Crystal record: Cr2BiTe6 (P-31m)

This crystal was modelled from Cr2SbTe6 (P-31m) by replacing Sb by Bi.

How was it computed?
PBEsol: plane-wave DFT (VASP), gave the structure
SevenNet-l3i5: machine-learned potential, relaxed for itself

Computing times, on virtual CPUs of a shared Intel Xeon server
Method | k-points | One run
PBEsol (VASP) | 5×5×5 | not given
SCAN+rVV10 (VASP) | 5×5×5 | not given
r2SCAN+rVV10 (VASP) | 5×5×5 | not given
HSEsol (VASP) | 3×3×3 | not given
HSE06 (VASP) | 3×3×3 | not given
SevenNet-l3i5 | n/a | under 1 s on 1 CPU
PBEsol+DMFT (w2dynamics) | 6×6×6 | 7 min on 8 CPUs
One run is the wall time to compute the 9-atom cell from scratch, at fixed geometry with those k-points, plus any analysis of its bands, orbitals and charges, which differs between methods. DMFT's k-points and times are for primitive cells, which can have fewer atoms, and one run covers its bands and all the iterations of its loop.

The anisotropy is the energy with the spins across an axis, as a mean over such directions, less that with them along it. Here that axis is the crystal's main axis of symmetry. It is the spin-orbit part alone, with no dipolar or shape energy, for a perfectly ordered crystal at 0 K, from the magnetic force theorem on a finer k-mesh than the one listed (in the first method, 11×11×12). In tests on 17 metals, PBEsol gave the measured sign for 16, but came within a factor of two for only 10. A semiconductor whose gap it closes can get the wrong sign, as MnTe did. Bulk Cr2BiTe6 was computed with parallel spins. At its relaxed geometry under PBEsol, one antiparallel start ends about 140 meV per magnetic atom higher, and no other order was tried.

Where are the atoms?
data_Cr2BiTe6
_symmetry_space_group_name_H-M 'P-31m'
_symmetry_Int_Tables_number 162
_cell_length_a 7.098
_cell_length_b 7.098
_cell_length_c 5.646
_cell_angle_alpha 90
_cell_angle_beta 90
_cell_angle_gamma 120
loop_
_atom_site_label
_atom_site_fract_x
_atom_site_fract_y
_atom_site_fract_z
Cr1 0.3333 0.6667 0
Bi1 0 0 0
Te1 0 0.3746 0.2648

What does the calculation predict?
Property | PBEsol | SevenNet-l3i5
Formation energy (eV/atom) | −0.100 | −0.176
Spin moment per atom (μB) | 0.50 | n/a
Volume per atom (Å³) | 27.37 | 30.26
Magnetocrystalline anisotropy (positive for an easy axis), in meV/atom | −0.208 | n/a

It has no band gap in PBEsol, and the states at the Fermi level are mainly Te p and Cr d. In GPAW, PBEsol gives a magnetocrystalline anisotropy (positive for an easy axis) of −0.141 meV/atom. Dynamical mean-field theory (PBEsol+DMFT in w2dynamics; U = 4.5 eV and J = 0.7 eV on Cr d; a static U of 2 eV on Te p) describes the paramagnet at 600 K. Such results depend on U and J, and some true Mott insulators stay metals. The paramagnet is a bad metal, in which d electrons of Cr scatter too strongly to form quasiparticles, so it has no mass enhancement. It has unscreened d moments of up to 3.1 μB.

What is known of its stability?
At 0 K, SevenNet-l3i5 finds almost no stiffness against one strain.